Computed properties of K2O8IBr (I-4m2)

This crystal was modelled from CsO4Br (I41/amd) by replacing 50% of the Br by I in an ordered pattern, then replacing Cs by K.

Method
We optimised the atoms and lattice with plane-wave r2SCAN in VASP, keeping the symmetry. For comparison we relaxed it with the hybrid HSE06 (VASP) and PBEsol (VASP).

Computing times, on virtual CPUs of a shared Intel Xeon server
Method | k-points | One run
r2SCAN (VASP) | 4×4×4 | 4.1 min on 1 CPU
PBEsol (VASP) | 4×4×4 | 2.4 min on 1 CPU
TPSS (VASP) | 4×4×4 | 6.7 min on 1 CPU
M11-L (VASP) | 4×4×4 | 17 min on 2 CPUs
HSE06 (VASP) | 3×3×3 | 4.1 min on 12 CPUs
DD-r2SCANH (VASP) | 3×3×3 | 4 min on 12 CPUs
One run is the wall time to compute the 12-atom cell from scratch, at fixed geometry with those k-points, plus any analysis of its bands, orbitals and charges, which differs between methods. One run of DD-r2SCANH (VASP) leaves out the run for its permittivity. Semilocal runs correct the energies, forces and stresses of HSE06 (VASP) for a coarse k-mesh, and a single run's time leaves them out.

A machine-learned potential finds that this structure, once disturbed, distorts and gains at least 25 meV per atom. Spin-orbit coupling is left out of the properties listed below, though the crystal holds I. The formation energy's elemental references include the Br2 molecule and the I2 molecule. The HSE06 k-mesh is coarse, which can put its gap about 0.05 eV off.

Properties
Method | Band gap (eV) | Formation energy (eV/atom) | Volume per atom (Å³) | Harmonic-mean electron mass (m_e)
r2SCAN | 3.08 | −0.620 | 17.75 | 0.739
HSE06 | 4.62 | −0.500 | 18.57 | n/a
PBEsol | 2.23 | −0.625 | 17.96 | 0.715

In r2SCAN the gap is direct; the valence edge is mainly O p; the conduction edge is mainly O p. The hybrid DD-r2SCANH in the program VASP disagrees on the band gap, giving 6.99 eV. Local-orbital LDA in the program SIESTA disagrees on the harmonic-mean electron mass, giving 0.455 m_e.

Stability
At 0 K, PBEsol finds it unstable, with imaginary vibration at the zone centre (down to 88i cm⁻¹).

Structure
The crystal is tetragonal (I-4m2). Its primitive cell in extended XYZ format, in Å:
12
Lattice="0 -5.659 0 -5.659 0 0 2.8295 -2.8295 -6.6495" pbc="T T T"
O 0 -1.472 -0.985
O -2.83 -4.316 -2.4
O -1.486 -5.659 -4.249
O 1.357 -2.83 -5.665
O 0 -4.187 -0.985
O -2.83 -1.343 -2.4
O 1.486 -5.659 -4.249
O -1.357 -2.83 -5.665
I 0 0 0
Br -2.83 -5.659 -3.325
K 0 -2.83 -3.325
K -2.83 -2.83 0